Relaxed structures: InAl5PAs5

One point defect at a time was put into InAl5PAs5: In vacancy; As interstitial. The perfect cell has 48 atoms. Its lattice was held, and the atoms relaxed.

A neutral In vacancy in InAl5PAs5 (P3m1), 48-atom cell, spin-polarized, relaxed in r2SCAN:
{"group": "P3m1", "cell": {"a": 8.054, "c": 19.948}, "sites": [["Al", "1a", 0, 0, 0.3337], ["Al", "1a", 0, 0, 0.6708], ["Al", "1a", 0, 0, 0.9999], ["Al", "1c", "2/3", "1/3", 0.1663], ["Al", "1c", "2/3", "1/3", 0.836], ["Al", "3d", 0.0004, 0.5002, 0.0006], ["Al", "3d", 0.0041, 0.5021, 0.3328], ["Al", "3d", 0.1662, 0.3324, 0.1665], ["Al", "3d", 0.1671, 0.3342, 0.8337], ["Al", "3d", 0.5024, 0.0048, 0.6664], ["As", "1a", 0, 0, 0.2088], ["As", "1a", 0, 0, 0.548], ["As", "1a", 0, 0, 0.8753], ["As", "1c", "2/3", "1/3", 0.042], ["As", "1c", "2/3", "1/3", 0.713], ["As", "3d", 0.0009, 0.5005, 0.8765], ["As", "3d", 0.1664, 0.3328, 0.0422], ["As", "3d", 0.168, 0.336, 0.7093], ["As", "3d", 0.5001, 0.0001, 0.2077], ["As", "3d", 0.5282, 0.0563, 0.543], ["In", "3d", 0.1732, 0.3464, 0.4997], ["P", "1c", "2/3", "1/3", 0.3605], ["P", "3d", 0.167, 0.334, 0.3695]]}

A neutral In vacancy in InAl5PAs5 (P3m1), 48-atom cell, spin-polarized, relaxed in PBEsol:
{"group": "P3m1", "cell": {"a": 8.046, "c": 19.894}, "sites": [["Al", "1a", 0, 0, 0.3355], ["Al", "1a", 0, 0, 0.6701], ["Al", "1a", 0, 0, 0.9998], ["Al", "1c", "2/3", "1/3", 0.1672], ["Al", "1c", "2/3", "1/3", 0.8359], ["Al", "3d", 0.0002, 0.5001, 0.3346], ["Al", "3d", 0.0005, 0.5003, 0.0007], ["Al", "3d", 0.1662, 0.3324, 0.1676], ["Al", "3d", 0.1673, 0.3345, 0.8327], ["Al", "3d", 0.5031, 0.0062, 0.6644], ["As", "1a", 0, 0, 0.2099], ["As", "1a", 0, 0, 0.547], ["As", "1a", 0, 0, 0.8746], ["As", "1c", "2/3", "1/3", 0.0423], ["As", "1c", "2/3", "1/3", 0.7125], ["As", "3d", 0.0012, 0.5006, 0.8762], ["As", "3d", 0.1664, 0.3327, 0.0425], ["As", "3d", 0.1686, 0.3372, 0.7078], ["As", "3d", 0.5003, 0.0006, 0.2087], ["As", "3d", 0.5337, 0.0673, 0.5405], ["In", "3d", 0.1745, 0.3491, 0.5], ["P", "1c", "2/3", "1/3", 0.3659], ["P", "3d", 0.1673, 0.3346, 0.3699]]}

A neutral In vacancy in InAl5PAs5 (P3m1), 48-atom cell, spin-polarized, relaxed in r2SCAN+D3(BJ):
{"group": "P3m1", "cell": {"a": 8.018, "c": 19.846}, "sites": [["Al", "1a", 0, 0, 0.1664], ["Al", "1a", 0, 0, 0.8361], ["Al", "1b", "1/3", "2/3", 0.334], ["Al", "1b", "1/3", "2/3", 0.6708], ["Al", "1b", "1/3", "2/3", 0.9998], ["Al", "3d", 0.0009, 0.5005, 0.1668], ["Al", "3d", 0.328, 0.164, 0.6659], ["Al", "3d", 0.3338, 0.1669, 0.0006], ["Al", "3d", 0.3368, 0.1684, 0.3333], ["Al", "3d", 0.5005, 0.001, 0.8335], ["As", "1a", 0, 0, 0.042], ["As", "1a", 0, 0, 0.713], ["As", "1b", "1/3", "2/3", 0.209], ["As", "1b", "1/3", "2/3", 0.548], ["As", "1b", "1/3", "2/3", 0.8751], ["As", "3d", 0.0005, 0.5003, 0.0422], ["As", "3d", 0.2735, 0.1368, 0.5423], ["As", "3d", 0.3329, 0.1665, 0.2079], ["As", "3d", 0.3344, 0.1672, 0.8764], ["As", "3d", 0.5016, 0.0031, 0.7089], ["In", "3d", 0.5069, 0.0138, 0.4998], ["P", "1a", 0, 0, 0.3621], ["P", "3d", 0.5003, 0.0007, 0.3695]]}

A neutral As interstitial in InAl5PAs5 (P3m1), 48-atom cell, relaxed in r2SCAN:
49
Lattice="4.027 -6.9749 0 -8.0539 0 0 0 0 -19.9476" pbc="T T T"
Al -4.001 -2.31 -19.942
As -1.964 -5.784 -17.496
As 2.077 -5.808 -17.5
As -3.996 -2.307 -17.481
As 0.036 -2.272 -17.5
Al 0.052 -6.942 -16.688
Al -6.03 -3.482 -16.714
Al -1.959 -3.459 -16.688
Al -3.958 -6.935 -16.628
As 1.979 -3.508 -14.262
As 0.059 -6.941 -14.239
As -1.955 -3.454 -14.238
As -3.918 -6.912 -14.143
Al -4.042 -2.334 -13.517
Al 2.067 -5.813 -13.4
Al 0.026 -2.278 -13.401
Al -1.898 -5.746 -13.281
As -4.083 -3.792 -11.404
As -5.327 -1.639 -11.405
As 2.05 -5.997 -10.91
As -0.139 -2.201 -10.91
As -1.622 -5.585 -10.803
In -3.738 -6.807 -9.898
In 1.689 -3.676 -9.784
In -2.216 -3.208 -9.732
In -3.889 -0.315 -9.731
P -4.003 -6.961 -7.319
P 2.012 -3.488 -7.27
P -2.024 -3.469 -7.214
P -4.017 -0.018 -7.214
Al -2.017 -5.814 -6.556
Al 2.04 -5.821 -6.56
Al 0.006 -2.298 -6.56
Al -4.024 -2.323 -6.506
As -1.986 -5.797 -4.095
As 2.035 -5.807 -4.097
As -4.028 -2.326 -4.059
As 0.015 -2.309 -4.098
Al -3.999 -6.959 -3.282
Al 0.02 -6.966 -3.272
Al -6.038 -3.486 -3.261
Al -1.996 -3.474 -3.272
As -3.989 -6.953 -0.832
As 0.032 -6.96 -0.815
As -6.02 -3.476 -0.807
As -1.984 -3.467 -0.815
Al -1.98 -5.794 -0.003
Al 2.053 -5.804 -0.005
Al 0.027 -2.295 -0.005

A neutral As interstitial in InAl5PAs5 (P3m1), 48-atom cell, relaxed in PBEsol:
49
Lattice="4.023 -6.968 0 -8.0459 0 0 0 0 -19.8939" pbc="T T T"
Al -3.998 -2.31 -19.89
As -1.957 -5.777 -17.444
As 2.08 -5.811 -17.447
As -3.991 -2.306 -17.426
As 0.032 -2.263 -17.447
Al -6.029 -3.482 -16.682
Al -3.946 -6.924 -16.57
Al 0.054 -6.936 -16.635
Al -1.955 -3.456 -16.635
As 0.062 -6.921 -14.182
As -1.939 -3.456 -14.182
As 1.978 -3.503 -14.229
As -3.898 -6.896 -14.086
Al -4.028 -2.327 -13.505
Al 2.081 -5.797 -13.351
Al 0.043 -2.268 -13.351
Al -1.89 -5.738 -13.199
As -4.132 -3.849 -11.41
As -5.403 -1.652 -11.411
As 2.059 -5.999 -10.865
As -0.141 -2.183 -10.865
As -1.515 -5.516 -10.736
In -3.666 -6.76 -9.884
In 1.65 -3.693 -9.731
In -2.304 -3.116 -9.702
In -3.857 -0.432 -9.702
P -3.999 -6.954 -7.322
P -6.033 -3.482 -7.241
P -2.023 -3.471 -7.2
P -4.018 -0.016 -7.2
Al -2.019 -5.81 -6.554
Al 2.036 -5.818 -6.562
Al 0.002 -2.295 -6.562
Al -4.012 -2.316 -6.493
As -1.985 -5.791 -4.093
As 2.032 -5.806 -4.098
As 0.011 -2.306 -4.098
As -4.032 -2.328 -4.047
Al -3.995 -6.952 -3.283
Al 0.018 -6.962 -3.272
Al -1.997 -3.472 -3.272
Al 2.005 -3.488 -3.258
As 0.031 -6.955 -0.814
As -3.985 -6.947 -0.833
As -6.018 -3.475 -0.802
As -1.984 -3.465 -0.814
Al -1.979 -5.789 -0.006
Al 2.051 -5.804 -0.007
Al 0.023 -2.291 -0.007

A neutral As interstitial in InAl5PAs5 (P3m1), 48-atom cell, relaxed in r2SCAN+D3(BJ):
49
Lattice="4.0092 -6.9441 0 -8.0183 0 0 0 0 -19.8459" pbc="T T T"
Al -3.983 -2.3 -19.84
As -1.953 -5.757 -17.405
As 2.072 -5.783 -17.409
As -3.977 -2.296 -17.39
As 0.037 -2.258 -17.409
Al 0.054 -6.91 -16.603
Al -6.003 -3.466 -16.63
Al -1.948 -3.442 -16.603
Al -3.937 -6.902 -16.538
As 0.061 -6.907 -14.164
As 1.97 -3.492 -14.19
As -1.942 -3.437 -14.164
As -3.893 -6.877 -14.066
Al -4.02 -2.321 -13.453
Al 2.062 -5.786 -13.33
Al 0.029 -2.265 -13.33
Al -1.884 -5.717 -13.204
As -4.075 -3.792 -11.357
As -5.32 -1.635 -11.355
As 2.042 -5.978 -10.853
As -0.15 -2.188 -10.853
As -1.591 -5.55 -10.738
In -3.707 -6.771 -9.85
In 1.664 -3.668 -9.733
In -2.23 -3.177 -9.679
In -3.864 -0.344 -9.679
P -3.987 -6.931 -7.286
P -2.017 -3.456 -7.176
P 2.003 -3.473 -7.234
P -4.001 -0.018 -7.176
Al -2.01 -5.79 -6.527
Al 2.03 -5.795 -6.532
Al -4.007 -2.313 -6.472
Al 0.005 -2.289 -6.532
As -1.977 -5.771 -4.077
As 2.026 -5.782 -4.079
As 0.014 -2.299 -4.079
As -4.013 -2.317 -4.036
Al -3.981 -6.928 -3.268
Al 0.02 -6.936 -3.256
Al -1.988 -3.459 -3.256
Al 2.004 -3.472 -3.245
As -3.971 -6.922 -0.828
As 0.033 -6.929 -0.81
As -5.994 -3.46 -0.801
As -1.975 -3.451 -0.81
Al -1.971 -5.767 -0.003
Al 2.045 -5.779 -0.005
Al 0.027 -2.283 -0.005
